Crystal record: Fe9Au2Zn (Pmmm)

The starting structure is that of V9Au2Al (Pmmm), with V replaced by Fe, and Al replaced by Zn.

VASP relaxed the atoms and the lattice in PBE, with PBE PAW potentials (Fe_pv, Zn, Au), a 520 eV cutoff, Gaussian smearing of 0.1 eV and 6×6×2 k-points along the computed cell's own vectors. The spins are collinear and spin–orbit coupling is left out, so no moment has an orbital part. An atom's moment is the part within a sphere round it, so the atoms' moments needn't add up to the cell's. In a test, such moments on V to Ni lay typically 0.2 to 0.4 μB from measured ordered moments.

Computing times, on virtual CPUs of a shared Intel Xeon server
Method | k-points | Work | Runs | Total CPU time
PBE (VASP) | 6×6×2 | 1 cell of 24 atoms, relaxed | 4 | 11 h
A total includes any relaxation, mostly from another method's geometry, and further runs for band edges, spin states, other properties or references, whose cells and meshes can differ.

The PBE formation energy is against the pure elements, each relaxed by the same method, and has no fitted corrections. In a test on known compounds, such values lay typically 0.05 eV per atom from measured enthalpies, and over 0.18 in one case of ten.

The crystal is orthorhombic, Pmmm (No. 47), with a = 4.727 Å, b = 4.729 Å, c = 14.183 Å. These and the sites are of the conventional cell, and the computed one has 24 atoms.

Element | Site | Position | Spin moment in PBE (μB)
Fe | 2r | 0, 1/2, 0.0831 | 2.62
Fe | 2r | 0, 1/2, 0.2484 | 2.63
Fe | 2r | 0, 1/2, 0.4164 | 2.74
Fe | 4v | 1/2, 0.2511, 0.3262 | 2.67
Fe | 2o | 1/2, 0.2507, 0 | 2.63
Fe | 4w | 0.2519, 0, 0.1659 | 2.62
Fe | 2j | 0.2493, 0, 1/2 | 2.75
Zn | 2t | 1/2, 1/2, 0.1635 | −0.12
Au | 1h | 1/2, 1/2, 1/2 | 0.09
Au | 2q | 0, 0, 0.3330 | 0.10
Au | 1a | 0, 0, 0 | 0.11

Property | Method and value
Net spin moment of the 24-atom cell | PBE gives 47.21 μB
Formation energy | PBE gives 0.150 eV/atom
Volume | PBE gives 13.21 Å³ per atom

In PBE the state given has parallel spins, and no gap or one of under 0.1 eV. Its spins started with sizes of 3 μB on Fe. The crystal was relaxed from a start with parallel spins. No other order was tried, so the true one is left open. The relaxation kept the symmetry of the atoms and their starting spins. Any distortions of under 0.02 Å were then averaged out.

As the formation energy is positive, the crystal is unstable against its elements in this method.